Orthorhombic DyFeSn2 from first principles

The starting structure is that of CeRhSn2 (Cmcm), with Ce replaced by Dy, and Rh replaced by Fe.

Method
VASP relaxed the atoms and the lattice in PBE, with PBE PAW potentials (Fe_pv, Sn_d, Dy_3), a 520 eV cutoff, Gaussian smearing of 0.1 eV and 6×6×3 k-points along the computed cell's own vectors. The spins are collinear and spin–orbit coupling is left out, so no moment has an orbital part. An atom's moment is the part within a sphere round it, so the atoms' moments needn't add up to the cell's. In a test, such moments on V to Ni lay typically 0.2 to 0.4 μB from measured ordered moments. In a test, a search of spin orders like the one below ended with antiparallel spins for three in four known antiferromagnets, and with parallel ones for seven in eight ferromagnets.

Computing times, on virtual CPUs of a shared Intel Xeon server
Method | k-points | Work | Runs | Total CPU time
PBE (VASP) | 6×6×3 | 1 cell of 16 atoms, relaxed | 5 | 6 h
A total includes any relaxation, mostly from another method's geometry, and further runs for band edges, spin states, other properties or references, whose cells and meshes can differ.

The 4f electrons of Dy are frozen in the core, as in Dy³⁺, so no computed moment includes theirs. By Hund's rules the free ion has 10 μB, from spin and orbit together, and a crystal's field can lower that. The PBE formation energy is against the pure elements, each relaxed by the same method, and has no fitted corrections. In a test on known compounds, such values lay typically 0.05 eV per atom from measured enthalpies, and over 0.18 in one case of ten. It doesn't show whether the crystal is stable against other compounds.

Structure
The crystal is orthorhombic (Cmcm). Its 16-atom cell in JSON:
{"lattice_angstrom": [[-4.4153, 0.0, 0.0], [-2.2076, 8.4439, 0.0], [0.0, 0.0, -9.495]], "species": ["Fe", "Fe", "Fe", "Fe", "Sn", "Sn", "Sn", "Sn", "Sn", "Sn", "Sn", "Sn", "Dy", "Dy", "Dy", "Dy"], "fractional": [[0.8584, 0.2832, 0.0044], [0.1416, 0.7168, 0.9956], [0.1416, 0.7168, 0.5044], [0.8584, 0.2832, 0.4956], [0.6994, 0.6012, 0.0827], [0.3006, 0.3988, 0.9173], [0.3006, 0.3988, 0.5827], [0.6994, 0.6012, 0.4173], [0.9096, 0.1807, 0.75], [0.0904, 0.8193, 0.25], [0.0783, 0.8434, 0.75], [0.9217, 0.1566, 0.25], [0.7065, 0.587, 0.75], [0.2935, 0.413, 0.25], [0.5, 0.0, 0.0], [0.5, 0.0, 0.5]]}

Spin moments in μB, without the 4f electrons of Dy, in the same order of atoms:
PBE: 1.28 1.28 1.28 1.28 −0.06 −0.06 −0.06 −0.06 −0.03 −0.03 −0.03 −0.03 −0.12 −0.12 −0.06 −0.06

Results
Property | Method and value
Net spin moment of the 16-atom cell, without the 4f electrons of Dy | PBE gives 4.38 μB
Formation energy | PBE gives −0.264 eV/atom
Volume | PBE gives 22.12 Å³ per atom

In PBE the state given has parallel spins, and no gap or one of under 0.1 eV. Its spins started with sizes of 3 μB on Fe. The crystal was first relaxed from a start with parallel spins, and two other patterns of signs were then tried at that geometry. The first state is the one given. The nearest other had antiparallel spins that cancel, and lay 1 meV per atom of Fe above it. So small a difference leaves the true order open. The relaxation kept the symmetry of the atoms and their starting spins. Any distortions of under 0.02 Å were then averaged out.